Relaxed structures: HfPtGe

One point defect at a time was put into HfPtGe: Ge vacancy (next to 3 Hf and 6 Pt); Hf vacancy; H interstitial. The perfect cell has 27 atoms. Its lattice was held, and the atoms relaxed.

HfPtGe (P31m), relaxed in r2SCAN:
{"group": "P31m", "cell": {"a": 6.722, "c": 3.89}, "sites": [["Ge", "1a", 0, 0, 0.9999], ["Ge", "2b", "1/3", "2/3", 0.4999], ["Hf", "3c", 0, 0.5869, 0.9999], ["Pt", "3c", 0, 0.264, 0.5002]]}

HfPtGe (started in P31m), relaxed in PBEsol:
{"group": "P-62m", "cell": {"a": 6.68, "c": 3.872}, "sites": [["Ge", "1a", 0, 0, 0], ["Ge", "2d", "1/3", "2/3", 0.5], ["Hf", "3f", 0, 0.4137, 0], ["Pt", "3g", 0, 0.7392, 0.5]]}

A neutral Ge vacancy (next to 3 Hf and 6 Pt) in HfPtGe (P31m), 27-atom cell, relaxed in r2SCAN:
{"group": "R3m", "cell": {"a": 11.643, "c": 11.671}, "sites": [["Ge", "3a", 0, 0, 0.3417], ["Ge", "3a", 0, 0, 0.6621], ["Ge", "18c", 0.0003, 0.3389, 0.4986], ["Hf", "9b", 0.1937, 0.3874, 0.0047], ["Hf", "9b", 0.194, 0.3881, 0.328], ["Hf", "9b", 0.2148, 0.4295, 0.6638], ["Pt", "9b", 0.0829, 0.1659, 0.168], ["Pt", "9b", 0.0835, 0.1669, 0.829], ["Pt", "9b", 0.093, 0.186, 0.5081]]}

A neutral Ge vacancy (next to 3 Hf and 6 Pt) in HfPtGe (P31m), 27-atom cell, relaxed in PBEsol:
{"group": "R3m", "cell": {"a": 11.57, "c": 11.615}, "sites": [["Ge", "3a", 0, 0, 0.3417], ["Ge", "3a", 0, 0, 0.6624], ["Ge", "18c", 0, 0.3385, 0.4988], ["Hf", "9b", 0.1937, 0.3874, 0.0046], ["Hf", "9b", 0.1939, 0.3877, 0.3287], ["Hf", "9b", 0.214, 0.4279, 0.6639], ["Pt", "9b", 0.0824, 0.1648, 0.1677], ["Pt", "9b", 0.0832, 0.1664, 0.829], ["Pt", "9b", 0.0918, 0.1835, 0.5071]]}

A neutral Hf vacancy in HfPtGe (P31m), 27-atom cell, relaxed in r2SCAN:
26
Lattice="6.722 0 3.8902 -3.361 5.8214 3.8902 -3.361 -5.8214 3.8902" pbc="T T T"
Pt -1.549 0 2.179
Ge 0.531 0 3.756
Ge 6.492 0 3.825
Hf -1.362 -2.278 3.929
Hf -1.362 2.278 3.929
Pt -2.509 -4.253 5.636
Pt -2.509 4.253 5.636
Ge 3.317 -1.734 5.75
Pt 0.74 -1.544 5.729
Pt 0.74 1.544 5.729
Ge 3.317 1.734 5.75
Ge -0.03 -3.984 5.924
Ge -3.41 -1.923 5.886
Ge -3.41 1.923 5.886
Ge -0.03 3.984 5.924
Pt -1.707 0 6.145
Hf 1.929 -3.306 7.742
Hf 1.929 3.306 7.742
Hf -1.419 -2.492 7.808
Hf -4.044 0 7.784
Ge 0.236 0 7.811
Hf -1.419 2.492 7.808
Hf 2.878 0 7.886
Pt -1.695 0 9.442
Pt 0.782 -1.684 9.849
Pt 0.782 1.684 9.849

A neutral Hf vacancy in HfPtGe (P31m), 27-atom cell, relaxed in PBEsol:
26
Lattice="6.6798 0 3.8717 -3.3399 5.7849 3.8717 -3.3399 -5.7849 3.8717" pbc="T T T"
Pt -1.535 0 2.153
Ge 0.549 0 3.74
Ge 6.437 0 3.801
Hf -1.35 -2.252 3.908
Hf -1.35 2.252 3.908
Pt -2.502 -4.237 5.604
Pt -2.502 4.237 5.604
Ge 3.297 -1.715 5.712
Pt 0.736 -1.524 5.72
Pt 0.736 1.524 5.72
Ge 3.297 1.715 5.712
Ge -0.036 -3.961 5.903
Ge -3.384 -1.912 5.862
Ge -3.384 1.912 5.862
Ge -0.036 3.961 5.903
Pt -1.675 0 6.074
Hf 1.919 -3.274 7.704
Hf -4.02 0 7.738
Hf 1.919 3.274 7.704
Hf -1.413 -2.465 7.779
Ge 0.232 0 7.786
Hf -1.413 2.465 7.779
Hf 2.861 0 7.855
Pt -1.685 0 9.405
Pt 0.772 -1.662 9.806
Pt 0.772 1.662 9.806

A neutral H interstitial in HfPtGe (P31m), 27-atom cell, relaxed in r2SCAN:
{"group": "R3", "cell": {"a": 11.643, "c": 11.671}, "sites": [["Ge", "3a", 0, 0, 0.1597], ["Ge", "3a", 0, 0, 0.5211], ["Ge", "3a", 0, 0, 0.8404], ["Ge", "9b", 0.001, 0.3334, 0.6737], ["Ge", "9b", 0.0028, 0.6694, 0.1736], ["H", "3a", 0, 0, 0.3408], ["Hf", "9b", 0.1937, 0.7261, 0.6708], ["Hf", "9b", 0.1942, 0.7268, 0.3435], ["Hf", "9b", 0.1959, 0.1362, 0.3401], ["Pt", "9b", 0.0849, 0.2412, 0.1752], ["Pt", "9b", 0.0864, 0.242, 0.5048], ["Pt", "9b", 0.0875, 0.5099, 0.5074]]}

A neutral H interstitial in HfPtGe (P31m), 27-atom cell, relaxed in PBEsol:
{"group": "R3", "cell": {"a": 11.57, "c": 11.615}, "sites": [["Ge", "3a", 0, 0, 0.1617], ["Ge", "3a", 0, 0, 0.4821], ["Ge", "3a", 0, 0, 0.8414], ["Ge", "9b", 0.0001, 0.6643, 0.1617], ["Ge", "9b", 0.0011, 0.3334, 0.9952], ["H", "3a", 0, 0, 0.662], ["Hf", "9b", 0.1935, 0.7254, 0.9923], ["Hf", "9b", 0.1938, 0.7258, 0.6646], ["Hf", "9b", 0.1961, 0.7258, 0.3282], ["Pt", "9b", 0.0843, 0.2427, 0.4966], ["Pt", "9b", 0.0857, 0.2433, 0.8266], ["Pt", "9b", 0.0866, 0.5077, 0.8287]]}
